Computed properties of In2Al2NSb3 (R3m)

In2Al2NSb3 was built from In2Al2AsSb3 (R3m; itself made from InSb by substitution) by replacing As by N.

We optimised the atoms and lattice with plane-wave LDA in VASP, keeping the symmetry. For comparison we relaxed it with the machine-learned potential PET-OMAD-S and r2SCAN (VASP).

Computing times, on virtual CPUs of a shared server
Method | k-points | One run
LDA (VASP) | 10×10×10 | 3.7 min on 2 CPUs
r2SCAN (VASP) | 10×10×10 | 2.4 min on 16 CPUs
PET-OMAD-S | n/a | under 1 s on 1 CPU
One run is the wall time to compute the 8-atom cell from scratch, at fixed geometry with those k-points, plus any analysis of its bands, orbitals and charges, which differs between methods.

A machine-learned potential finds that this structure, once disturbed, distorts and gains at least 294 meV per atom. The density of states is a broadened average over interpolated bands, and can be 20% or more from the value at the Fermi level itself.

{"space_group": "R3m (No. 160, hexagonal axes)", "abc_angstrom": [4.154, 4.154, 41.725], "angles": [90, 90, 120], "sites": [["Al", "3a", 0, 0, 0.0146], ["Al", "3a", 0, 0, 0.7338], ["N", "3a", 0, 0, 0.6895], ["In", "3a", 0, 0, 0.2546], ["In", "3a", 0, 0, 0.4917], ["Sb", "3a", 0, 0, 0.951], ["Sb", "3a", 0, 0, 0.1888], ["Sb", "3a", 0, 0, 0.426]]}

Formation energy (eV/atom): LDA gives 0.050, PET-OMAD-S gives 0.094
Volume per atom (Å³): LDA gives 25.98, PET-OMAD-S gives 26.33, r2SCAN gives 27.08
Density of states at E_F (states/eV per atom): LDA gives 0.22, r2SCAN gives 0.14

It has no band gap in LDA.

At 0 K, PET-OMAD-S finds it unstable, with imaginary vibration at the zone centre (down to 158i cm⁻¹). In LDA it is unstable against its elements.